Relaxed structures: InScN2

Films of InScN2 with (11-20) faces were cut to different thicknesses. Each has the bulk's composition, and bare surfaces. The in-plane lattice was held at the bulk's, and all atoms relaxed.

The (11-20) surface of InScN2 (P3m1), 3.5 Å film, relaxed in PBEsol (VASP):
8
Lattice="5.4604 0 0 0 6.1243 0 0 0 14.7679" pbc="T T F"
N 0.736 3.126 6.339
Sc 2.756 3.211 6.481
N 3.342 5.096 6.777
In 5.399 4.898 7.018
In 5.399 1.836 7.75
N 3.342 2.034 7.991
Sc 2.756 0.149 8.287
N 0.736 0.064 8.429

The (11-20) surface of InScN2 (P3m1), 7.1 Å film, relaxed in PBEsol (VASP):
16
Lattice="5.4604 0 0 0 6.1243 0 0 0 18.3038" pbc="T T F"
N 0.755 3.064 6.428
Sc 2.761 3.135 6.507
N 3.312 5.06 6.657
In 5.383 4.927 6.781
In 0.024 2.059 8.158
N 3.303 2.091 8.202
N 0.68 0.036 8.321
Sc 2.783 0.043 8.3
N 0.68 3.098 9.983
Sc 2.783 3.105 10.004
In 0.024 5.121 10.145
N 3.303 5.153 10.101
In 5.383 1.865 11.523
N 3.312 1.998 11.647
Sc 2.761 0.073 11.797
N 0.755 0.002 11.875
